Relaxed structures: CrB4

Biaxial strain was applied to CrB4 in the (001) plane. Positive strain is tensile. The atoms and the rest of the lattice relaxed, so that the only stress is the imposed one.

CrB4 (Immm), relaxed in vdW-DF3-opt1 (Quantum ESPRESSO):
{"group": "Immm", "cell": {"a": 2.843, "b": 4.733, "c": 5.473}, "sites": [["B", "8l", 0, 0.1959, 0.3423], ["Cr", "2a", 0, 0, 0]]}

CrB4 (Immm), -1.6% biaxial strain in the (001) plane, relaxed in r2SCAN (our DFT code):
{"group": "Immm", "cell": {"a": 2.803, "b": 4.656, "c": 5.474}, "sites": [["B", "8l", 0, 0.1956, 0.3429], ["Cr", "2a", 0, 0, 0]]}

CrB4 (Immm), -1.6% biaxial strain in the (001) plane, relaxed in PBEsol (our DFT code):
{"group": "Immm", "cell": {"a": 2.784, "b": 4.633, "c": 5.478}, "sites": [["B", "8l", 0, 0.1954, 0.3431], ["Cr", "2a", 0, 0, 0]]}

CrB4 (Immm), -1.6% biaxial strain in the (001) plane, relaxed in vdW-DF3-opt1 (Quantum ESPRESSO):
{"group": "Immm", "cell": {"a": 2.797, "b": 4.657, "c": 5.488}, "sites": [["B", "8l", 0, 0.1954, 0.3431], ["Cr", "2a", 0, 0, 0]]}

CrB4 (Immm), -1.6% biaxial strain in the (001) plane, relaxed in r2SCAN+rVV10 (our DFT code):
{"group": "Immm", "cell": {"a": 2.798, "b": 4.651, "c": 5.473}, "sites": [["B", "8l", 0, 0.1955, 0.343], ["Cr", "2a", 0, 0, 0]]}

CrB4 (Immm), -1.6% biaxial strain in the (001) plane, relaxed in HSE06 (our DFT code):
{"group": "Immm", "cell": {"a": 2.778, "b": 4.625, "c": 5.465}, "sites": [["B", "8l", 0, 0.1959, 0.344], ["Cr", "2a", 0, 0, 0]]}

CrB4 (Immm), -0.8% biaxial strain in the (001) plane, relaxed in r2SCAN (our DFT code):
{"group": "Immm", "cell": {"a": 2.826, "b": 4.694, "c": 5.467}, "sites": [["B", "8l", 0, 0.1958, 0.3426], ["Cr", "2a", 0, 0, 0]]}

CrB4 (Immm), -0.8% biaxial strain in the (001) plane, relaxed in PBEsol (our DFT code):
{"group": "Immm", "cell": {"a": 2.806, "b": 4.671, "c": 5.47}, "sites": [["B", "8l", 0, 0.1956, 0.3427], ["Cr", "2a", 0, 0, 0]]}

CrB4 (Immm), -0.8% biaxial strain in the (001) plane, relaxed in vdW-DF3-opt1 (Quantum ESPRESSO):
{"group": "Immm", "cell": {"a": 2.82, "b": 4.695, "c": 5.481}, "sites": [["B", "8l", 0, 0.1956, 0.3427], ["Cr", "2a", 0, 0, 0]]}

CrB4 (Immm), -0.8% biaxial strain in the (001) plane, relaxed in r2SCAN+rVV10 (our DFT code):
{"group": "Immm", "cell": {"a": 2.821, "b": 4.689, "c": 5.467}, "sites": [["B", "8l", 0, 0.1957, 0.3426], ["Cr", "2a", 0, 0, 0]]}

CrB4 (Immm), -0.8% biaxial strain in the (001) plane, relaxed in HSE06 (our DFT code):
{"group": "Immm", "cell": {"a": 2.801, "b": 4.662, "c": 5.459}, "sites": [["B", "8l", 0, 0.1961, 0.3436], ["Cr", "2a", 0, 0, 0]]}

CrB4 (Immm), +0.8% biaxial strain in the (001) plane, relaxed in r2SCAN (our DFT code):
{"group": "Immm", "cell": {"a": 2.871, "b": 4.77, "c": 5.453}, "sites": [["B", "8l", 0, 0.1963, 0.3418], ["Cr", "2a", 0, 0, 0]]}

CrB4 (Immm), +0.8% biaxial strain in the (001) plane, relaxed in PBEsol (our DFT code):
{"group": "Immm", "cell": {"a": 2.852, "b": 4.746, "c": 5.456}, "sites": [["B", "8l", 0, 0.1961, 0.3419], ["Cr", "2a", 0, 0, 0]]}

CrB4 (Immm), +0.8% biaxial strain in the (001) plane, relaxed in vdW-DF3-opt1 (Quantum ESPRESSO):
{"group": "Immm", "cell": {"a": 2.865, "b": 4.771, "c": 5.465}, "sites": [["B", "8l", 0, 0.1962, 0.3419], ["Cr", "2a", 0, 0, 0]]}

CrB4 (Immm), +0.8% biaxial strain in the (001) plane, relaxed in r2SCAN+rVV10 (our DFT code):
{"group": "Immm", "cell": {"a": 2.866, "b": 4.764, "c": 5.453}, "sites": [["B", "8l", 0, 0.1962, 0.3419], ["Cr", "2a", 0, 0, 0]]}

CrB4 (Immm), +0.8% biaxial strain in the (001) plane, relaxed in HSE06 (our DFT code):
{"group": "Immm", "cell": {"a": 2.846, "b": 4.737, "c": 5.446}, "sites": [["B", "8l", 0, 0.1965, 0.3429], ["Cr", "2a", 0, 0, 0]]}

CrB4 (Immm), +1.6% biaxial strain in the (001) plane, relaxed in r2SCAN (our DFT code):
{"group": "Immm", "cell": {"a": 2.894, "b": 4.808, "c": 5.446}, "sites": [["B", "8l", 0, 0.1966, 0.3414], ["Cr", "2a", 0, 0, 0]]}

CrB4 (Immm), +1.6% biaxial strain in the (001) plane, relaxed in PBEsol (our DFT code):
{"group": "Immm", "cell": {"a": 2.874, "b": 4.784, "c": 5.448}, "sites": [["B", "8l", 0, 0.1965, 0.3415], ["Cr", "2a", 0, 0, 0]]}

CrB4 (Immm), +1.6% biaxial strain in the (001) plane, relaxed in vdW-DF3-opt1 (Quantum ESPRESSO):
{"group": "Immm", "cell": {"a": 2.888, "b": 4.808, "c": 5.457}, "sites": [["B", "8l", 0, 0.1966, 0.3414], ["Cr", "2a", 0, 0, 0]]}

CrB4 (Immm), +1.6% biaxial strain in the (001) plane, relaxed in r2SCAN+rVV10 (our DFT code):
{"group": "Immm", "cell": {"a": 2.889, "b": 4.802, "c": 5.446}, "sites": [["B", "8l", 0, 0.1965, 0.3415], ["Cr", "2a", 0, 0, 0]]}

CrB4 (Immm), +1.6% biaxial strain in the (001) plane, relaxed in HSE06 (our DFT code):
{"group": "Immm", "cell": {"a": 2.869, "b": 4.775, "c": 5.439}, "sites": [["B", "8l", 0, 0.1968, 0.3425], ["Cr", "2a", 0, 0, 0]]}

CrB4 (Immm), +1.6% biaxial strain in the (001) plane, other dimensions held, relaxed in r2SCAN (our DFT code):
{"group": "Immm", "cell": {"a": 2.894, "b": 4.808, "c": 5.461}, "sites": [["B", "8l", 0, 0.1966, 0.3414], ["Cr", "2a", 0, 0, 0]]}

CrB4 (Immm), +1.6% biaxial strain in the (001) plane, other dimensions held, relaxed in PBEsol (our DFT code):
{"group": "Immm", "cell": {"a": 2.874, "b": 4.784, "c": 5.463}, "sites": [["B", "8l", 0, 0.1964, 0.3416], ["Cr", "2a", 0, 0, 0]]}

CrB4 (Immm), +1.6% biaxial strain in the (001) plane, other dimensions held, relaxed in vdW-DF3-opt1 (Quantum ESPRESSO):
{"group": "Immm", "cell": {"a": 2.888, "b": 4.808, "c": 5.473}, "sites": [["B", "8l", 0, 0.1966, 0.3415], ["Cr", "2a", 0, 0, 0]]}

CrB4 (Immm), +1.6% biaxial strain in the (001) plane, other dimensions held, relaxed in r2SCAN+rVV10 (our DFT code):
{"group": "Immm", "cell": {"a": 2.889, "b": 4.802, "c": 5.46}, "sites": [["B", "8l", 0, 0.1965, 0.3415], ["Cr", "2a", 0, 0, 0]]}

CrB4 (Immm), +1.6% biaxial strain in the (001) plane, other dimensions held, relaxed in HSE06 (our DFT code):
{"group": "Immm", "cell": {"a": 2.869, "b": 4.775, "c": 5.452}, "sites": [["B", "8l", 0, 0.1968, 0.3426], ["Cr", "2a", 0, 0, 0]]}
